Relaxed structures: BaAuCu

In BaAuCu, one Au atom in 8 was replaced by Li, Ni or Pt. All runs used one cell of 24 atoms, in which the atoms and the lattice relaxed.

BaAuCu (P-6m2), relaxed in r2SCAN:
{"group": "P-6m2", "cell": {"a": 4.535, "c": 4.469}, "sites": [["Au", "1d", "1/3", "2/3", 0.5], ["Ba", "1a", 0, 0, 0], ["Cu", "1f", "2/3", "1/3", 0.5]]}

BaAuCu (P-6m2), relaxed in PBEsol:
{"group": "P-6m2", "cell": {"a": 4.487, "c": 4.373}, "sites": [["Au", "1f", "2/3", "1/3", 0.5], ["Ba", "1a", 0, 0, 0], ["Cu", "1d", "1/3", "2/3", 0.5]]}

Li substituting for Au in BaAuCu (P-6m2), 1 in 8, relaxed in r2SCAN:
{"group": "P-6m2", "cell": {"a": 9.121, "c": 8.9}, "sites": [["Au", "1e", "2/3", "1/3", 0], ["Au", "3j", 0.1659, 0.3318, 0], ["Au", "3k", 0.168, 0.336, 0.5], ["Ba", "2g", 0, 0, 0.2496], ["Ba", "6n", 0.006, 0.503, 0.2474], ["Cu", "1c", "1/3", "2/3", 0], ["Cu", "1d", "1/3", "2/3", 0.5], ["Cu", "3j", 0.3339, 0.1669, 0], ["Cu", "3k", 0.33, 0.165, 0.5], ["Li", "1f", "2/3", "1/3", 0.5]]}

Li substituting for Au in BaAuCu (P-6m2), 1 in 8, relaxed in PBEsol:
{"group": "P-6m2", "cell": {"a": 9.026, "c": 8.688}, "sites": [["Au", "1a", 0, 0, 0], ["Au", "3j", 0.5007, 0.0014, 0], ["Au", "3k", 0.0029, 0.5014, 0.5], ["Ba", "2i", "2/3", "1/3", 0.2503], ["Ba", "6n", 0.1698, 0.3395, 0.2474], ["Cu", "1c", "1/3", "2/3", 0], ["Cu", "1d", "1/3", "2/3", 0.5], ["Cu", "3j", 0.3327, 0.1663, 0], ["Cu", "3k", 0.3365, 0.1682, 0.5], ["Li", "1b", 0, 0, 0.5]]}

Ni substituting for Au in BaAuCu (P-6m2), 1 in 8, relaxed in r2SCAN:
{"group": "P-6m2", "cell": {"a": 9.024, "c": 8.872}, "sites": [["Au", "1d", "1/3", "2/3", 0.5], ["Au", "3j", 0.3291, 0.1646, 0], ["Au", "3k", 0.3339, 0.1669, 0.5], ["Ba", "2g", 0, 0, 0.2478], ["Ba", "6n", 0.0044, 0.5022, 0.2462], ["Cu", "1e", "2/3", "1/3", 0], ["Cu", "1f", "2/3", "1/3", 0.5], ["Cu", "3j", 0.1778, 0.3556, 0], ["Cu", "3k", 0.1662, 0.3325, 0.5], ["Ni", "1c", "1/3", "2/3", 0]]}

Ni substituting for Au in BaAuCu (P-6m2), 1 in 8, relaxed in PBEsol:
{"group": "P-6m2", "cell": {"a": 8.927, "c": 8.682}, "sites": [["Au", "1a", 0, 0, 0], ["Au", "3j", 0.0008, 0.5004, 0], ["Au", "3k", 0.5022, 0.0044, 0.5], ["Ba", "2i", "2/3", "1/3", 0.252], ["Ba", "6n", 0.1643, 0.3287, 0.2538], ["Cu", "1c", "1/3", "2/3", 0], ["Cu", "1d", "1/3", "2/3", 0.5], ["Cu", "3j", 0.3341, 0.1671, 0], ["Cu", "3k", 0.3129, 0.1565, 0.5], ["Ni", "1b", 0, 0, 0.5]]}

Pt substituting for Au in BaAuCu (P-6m2), 1 in 8, relaxed in r2SCAN:
{"group": "P-6m2", "cell": {"a": 9.064, "c": 8.846}, "sites": [["Au", "1b", 0, 0, 0.5], ["Au", "3j", 0.5012, 0.0024, 0], ["Au", "3k", 0.0008, 0.5004, 0.5], ["Ba", "2i", "2/3", "1/3", 0.2484], ["Ba", "6n", 0.1641, 0.3281, 0.2462], ["Cu", "1c", "1/3", "2/3", 0], ["Cu", "1d", "1/3", "2/3", 0.5], ["Cu", "3j", 0.3243, 0.1621, 0], ["Cu", "3k", 0.3343, 0.1672, 0.5], ["Pt", "1a", 0, 0, 0]]}

Pt substituting for Au in BaAuCu (P-6m2), 1 in 8, relaxed in PBEsol:
{"group": "P-6m2", "cell": {"a": 8.972, "c": 8.652}, "sites": [["Au", "1d", "1/3", "2/3", 0.5], ["Au", "3j", 0.331, 0.1655, 0], ["Au", "3k", 0.3342, 0.1671, 0.5], ["Ba", "2g", 0, 0, 0.2486], ["Ba", "6n", 0.0053, 0.5027, 0.2464], ["Cu", "1e", "2/3", "1/3", 0], ["Cu", "1f", "2/3", "1/3", 0.5], ["Cu", "3j", 0.1707, 0.3413, 0], ["Cu", "3k", 0.1662, 0.3324, 0.5], ["Pt", "1c", "1/3", "2/3", 0]]}
